Relaxed structures: Cd7S3Te4

In Cd7S3Te4, every S atom was replaced by O or Se. Each began in the structure of Cd7S3Te4, and the atoms and the lattice relaxed within its symmetry.

Cd7S3Te4 (R3m), relaxed in PBEsol+D3 (SIESTA):
{"group": "R3m", "cell": {"a": 4.316, "c": 74.428}, "sites": [["Cd", "3a", 0, 0, 0.074], ["Cd", "3a", 0, 0, 0.2097], ["Cd", "3a", 0, 0, 0.3555], ["Cd", "3a", 0, 0, 0.5016], ["Cd", "3a", 0, 0, 0.6369], ["Cd", "3a", 0, 0, 0.793], ["Cd", "3a", 0, 0, 0.9287], ["S", "3a", 0, 0, 0.1763], ["S", "3a", 0, 0, 0.4679], ["S", "3a", 0, 0, 0.6036], ["Te", "3a", 0, 0, 0.0371], ["Te", "3a", 0, 0, 0.3186], ["Te", "3a", 0, 0, 0.7556], ["Te", "3a", 0, 0, 0.8913]]}

Cd7O3Te4 (R3m), unstable to distortion according to a learned potential, relaxed in PBEsol (VASP):
{"group": "R3m", "cell": {"a": 4.095, "c": 73.246}, "sites": [["Cd", "3a", 0, 0, 0.0766], ["Cd", "3a", 0, 0, 0.2037], ["Cd", "3a", 0, 0, 0.3534], ["Cd", "3a", 0, 0, 0.5023], ["Cd", "3a", 0, 0, 0.6302], ["Cd", "3a", 0, 0, 0.8012], ["Cd", "3a", 0, 0, 0.9281], ["O", "3a", 0, 0, 0.1743], ["O", "3a", 0, 0, 0.4725], ["O", "3a", 0, 0, 0.6009], ["Te", "3a", 0, 0, 0.039], ["Te", "3a", 0, 0, 0.316], ["Te", "3a", 0, 0, 0.762], ["Te", "3a", 0, 0, 0.8896]]}

Cd7Se3Te4 (R3m), relaxed in PBEsol (VASP):
{"group": "R3m", "cell": {"a": 4.476, "c": 76.645}, "sites": [["Cd", "3a", 0, 0, 0.0729], ["Cd", "3a", 0, 0, 0.2118], ["Cd", "3a", 0, 0, 0.3563], ["Cd", "3a", 0, 0, 0.5009], ["Cd", "3a", 0, 0, 0.6396], ["Cd", "3a", 0, 0, 0.7898], ["Cd", "3a", 0, 0, 0.9286], ["Se", "3a", 0, 0, 0.1774], ["Se", "3a", 0, 0, 0.4664], ["Se", "3a", 0, 0, 0.6052], ["Te", "3a", 0, 0, 0.0364], ["Te", "3a", 0, 0, 0.3197], ["Te", "3a", 0, 0, 0.753], ["Te", "3a", 0, 0, 0.8919]]}

Cd7Se3Te4 (R3m), relaxed in PBEsol+D3 (SIESTA):
{"group": "R3m", "cell": {"a": 4.405, "c": 75.315}, "sites": [["Cd", "3a", 0, 0, 0.0713], ["Cd", "3a", 0, 0, 0.2096], ["Cd", "3a", 0, 0, 0.3607], ["Cd", "3a", 0, 0, 0.4988], ["Cd", "3a", 0, 0, 0.6438], ["Cd", "3a", 0, 0, 0.7885], ["Cd", "3a", 0, 0, 0.9269], ["Se", "3a", 0, 0, 0.3952], ["Se", "3a", 0, 0, 0.5335], ["Se", "3a", 0, 0, 0.8229], ["Te", "3a", 0, 0, 0.1082], ["Te", "3a", 0, 0, 0.2465], ["Te", "3a", 0, 0, 0.6804], ["Te", "3a", 0, 0, 0.9635]]}

Cd7Se3Te4 (R3m), held on the lattice of Cd7S3Te4, relaxed in r2SCAN (VASP):
{"group": "R3m", "cell": {"a": 4.435, "c": 76.186}, "sites": [["Cd", "3a", 0, 0, 0.073], ["Cd", "3a", 0, 0, 0.2116], ["Cd", "3a", 0, 0, 0.3562], ["Cd", "3a", 0, 0, 0.501], ["Cd", "3a", 0, 0, 0.6394], ["Cd", "3a", 0, 0, 0.79], ["Cd", "3a", 0, 0, 0.9286], ["Se", "3a", 0, 0, 0.1773], ["Se", "3a", 0, 0, 0.4664], ["Se", "3a", 0, 0, 0.6051], ["Te", "3a", 0, 0, 0.0365], ["Te", "3a", 0, 0, 0.3197], ["Te", "3a", 0, 0, 0.7533], ["Te", "3a", 0, 0, 0.8919]]}

Cd7Se3Te4 (R3m), held on the lattice of Cd7S3Te4, relaxed in PBEsol (VASP):
{"group": "R3m", "cell": {"a": 4.391, "c": 75.532}, "sites": [["Cd", "3a", 0, 0, 0.0729], ["Cd", "3a", 0, 0, 0.2117], ["Cd", "3a", 0, 0, 0.3562], ["Cd", "3a", 0, 0, 0.501], ["Cd", "3a", 0, 0, 0.6394], ["Cd", "3a", 0, 0, 0.7899], ["Cd", "3a", 0, 0, 0.9286], ["Se", "3a", 0, 0, 0.1773], ["Se", "3a", 0, 0, 0.4664], ["Se", "3a", 0, 0, 0.6051], ["Te", "3a", 0, 0, 0.0365], ["Te", "3a", 0, 0, 0.3198], ["Te", "3a", 0, 0, 0.7533], ["Te", "3a", 0, 0, 0.892]]}
